Relaxed structures: SnSi5C6

Biaxial strain was applied to SnSi5C6 in the (0001) plane. Positive strain is tensile. Indices refer to the conventional cell of the ordered crystal (P3m1). The atoms and the rest of the lattice relaxed, so that the only stress is the imposed one.

SnSi5C6 (P3m1), relaxed in r2SCAN (VASP):
{"group": "P3m1", "cell": {"a": 3.159, "c": 15.593}, "sites": [["C", "1a", 0, 0, 0.192], ["C", "1a", 0, 0, 0.5507], ["C", "1b", "1/3", "2/3", 0.3927], ["C", "1b", "1/3", "2/3", 0.8716], ["C", "1c", "2/3", "1/3", 0.033], ["C", "1c", "2/3", "1/3", 0.7112], ["Si", "1a", 0, 0, 0.6716], ["Si", "1b", "1/3", "2/3", 0.511], ["Si", "1b", "1/3", "2/3", 0.993], ["Si", "1c", "2/3", "1/3", 0.1541], ["Si", "1c", "2/3", "1/3", 0.8321], ["Sn", "1a", 0, 0, 0.333]]}

SnSi5C6 (P3m1), -0.8% biaxial strain in the (0001) plane, relaxed in r2SCAN (VASP):
{"group": "P3m1", "cell": {"a": 3.134, "c": 15.619}, "sites": [["C", "1a", 0, 0, 0.192], ["C", "1a", 0, 0, 0.551], ["C", "1b", "1/3", "2/3", 0.3931], ["C", "1b", "1/3", "2/3", 0.8718], ["C", "1c", "2/3", "1/3", 0.0331], ["C", "1c", "2/3", "1/3", 0.7114], ["Si", "1a", 0, 0, 0.6715], ["Si", "1b", "1/3", "2/3", 0.5111], ["Si", "1b", "1/3", "2/3", 0.9928], ["Si", "1c", "2/3", "1/3", 0.1538], ["Si", "1c", "2/3", "1/3", 0.832], ["Sn", "1a", 0, 0, 0.3327]]}

SnSi5C6 (P3m1), -0.8% biaxial strain in the (0001) plane, relaxed in PBEsol (VASP):
{"group": "P3m1", "cell": {"a": 3.133, "c": 15.619}, "sites": [["C", "1a", 0, 0, 0.1922], ["C", "1a", 0, 0, 0.5508], ["C", "1b", "1/3", "2/3", 0.3929], ["C", "1b", "1/3", "2/3", 0.8718], ["C", "1c", "2/3", "1/3", 0.0331], ["C", "1c", "2/3", "1/3", 0.7114], ["Si", "1a", 0, 0, 0.6716], ["Si", "1b", "1/3", "2/3", 0.511], ["Si", "1b", "1/3", "2/3", 0.993], ["Si", "1c", "2/3", "1/3", 0.154], ["Si", "1c", "2/3", "1/3", 0.8321], ["Sn", "1a", 0, 0, 0.3323]]}

SnSi5C6 (P3m1), -1.6% biaxial strain in the (0001) plane, relaxed in r2SCAN (VASP):
{"group": "P3m1", "cell": {"a": 3.108, "c": 15.646}, "sites": [["C", "1a", 0, 0, 0.192], ["C", "1a", 0, 0, 0.5512], ["C", "1b", "1/3", "2/3", 0.3936], ["C", "1b", "1/3", "2/3", 0.8719], ["C", "1c", "2/3", "1/3", 0.0331], ["C", "1c", "2/3", "1/3", 0.7116], ["Si", "1a", 0, 0, 0.6715], ["Si", "1b", "1/3", "2/3", 0.5111], ["Si", "1b", "1/3", "2/3", 0.9926], ["Si", "1c", "2/3", "1/3", 0.1535], ["Si", "1c", "2/3", "1/3", 0.8319], ["Sn", "1a", 0, 0, 0.3322]]}

SnSi5C6 (P3m1), -1.6% biaxial strain in the (0001) plane, relaxed in PBEsol (VASP):
{"group": "P3m1", "cell": {"a": 3.108, "c": 15.651}, "sites": [["C", "1a", 0, 0, 0.1923], ["C", "1a", 0, 0, 0.5511], ["C", "1b", "1/3", "2/3", 0.3933], ["C", "1b", "1/3", "2/3", 0.872], ["C", "1c", "2/3", "1/3", 0.0332], ["C", "1c", "2/3", "1/3", 0.7116], ["Si", "1a", 0, 0, 0.6715], ["Si", "1b", "1/3", "2/3", 0.511], ["Si", "1b", "1/3", "2/3", 0.9928], ["Si", "1c", "2/3", "1/3", 0.1537], ["Si", "1c", "2/3", "1/3", 0.832], ["Sn", "1a", 0, 0, 0.3318]]}

SnSi5C6 (P3m1), -2.4% biaxial strain in the (0001) plane, relaxed in r2SCAN (VASP):
{"group": "P3m1", "cell": {"a": 3.083, "c": 15.674}, "sites": [["C", "1a", 0, 0, 0.192], ["C", "1a", 0, 0, 0.5515], ["C", "1b", "1/3", "2/3", 0.394], ["C", "1b", "1/3", "2/3", 0.8721], ["C", "1c", "2/3", "1/3", 0.0331], ["C", "1c", "2/3", "1/3", 0.7118], ["Si", "1a", 0, 0, 0.6714], ["Si", "1b", "1/3", "2/3", 0.5111], ["Si", "1b", "1/3", "2/3", 0.9924], ["Si", "1c", "2/3", "1/3", 0.1533], ["Si", "1c", "2/3", "1/3", 0.8318], ["Sn", "1a", 0, 0, 0.3318]]}

SnSi5C6 (P3m1), -2.4% biaxial strain in the (0001) plane, relaxed in PBEsol (VASP):
{"group": "P3m1", "cell": {"a": 3.082, "c": 15.683}, "sites": [["C", "1a", 0, 0, 0.1923], ["C", "1a", 0, 0, 0.5514], ["C", "1b", "1/3", "2/3", 0.3937], ["C", "1b", "1/3", "2/3", 0.8722], ["C", "1c", "2/3", "1/3", 0.0333], ["C", "1c", "2/3", "1/3", 0.7118], ["Si", "1a", 0, 0, 0.6713], ["Si", "1b", "1/3", "2/3", 0.511], ["Si", "1b", "1/3", "2/3", 0.9926], ["Si", "1c", "2/3", "1/3", 0.1534], ["Si", "1c", "2/3", "1/3", 0.8318], ["Sn", "1a", 0, 0, 0.3314]]}

SnSi5C6 (P3m1), -2.4% biaxial strain in the (0001) plane, other dimensions held, relaxed in r2SCAN (VASP):
{"group": "P3m1", "cell": {"a": 3.083, "c": 15.593}, "sites": [["C", "1a", 0, 0, 0.192], ["C", "1a", 0, 0, 0.5514], ["C", "1b", "1/3", "2/3", 0.3938], ["C", "1b", "1/3", "2/3", 0.872], ["C", "1c", "2/3", "1/3", 0.0331], ["C", "1c", "2/3", "1/3", 0.7117], ["Si", "1a", 0, 0, 0.6715], ["Si", "1b", "1/3", "2/3", 0.5111], ["Si", "1b", "1/3", "2/3", 0.9925], ["Si", "1c", "2/3", "1/3", 0.1534], ["Si", "1c", "2/3", "1/3", 0.8319], ["Sn", "1a", 0, 0, 0.3318]]}

SnSi5C6 (P3m1), -2.4% biaxial strain in the (0001) plane, other dimensions held, relaxed in PBEsol (VASP):
{"group": "P3m1", "cell": {"a": 3.082, "c": 15.589}, "sites": [["C", "1a", 0, 0, 0.1923], ["C", "1a", 0, 0, 0.5513], ["C", "1b", "1/3", "2/3", 0.3935], ["C", "1b", "1/3", "2/3", 0.8721], ["C", "1c", "2/3", "1/3", 0.0332], ["C", "1c", "2/3", "1/3", 0.7117], ["Si", "1a", 0, 0, 0.6715], ["Si", "1b", "1/3", "2/3", 0.5111], ["Si", "1b", "1/3", "2/3", 0.9927], ["Si", "1c", "2/3", "1/3", 0.1536], ["Si", "1c", "2/3", "1/3", 0.8319], ["Sn", "1a", 0, 0, 0.3314]]}
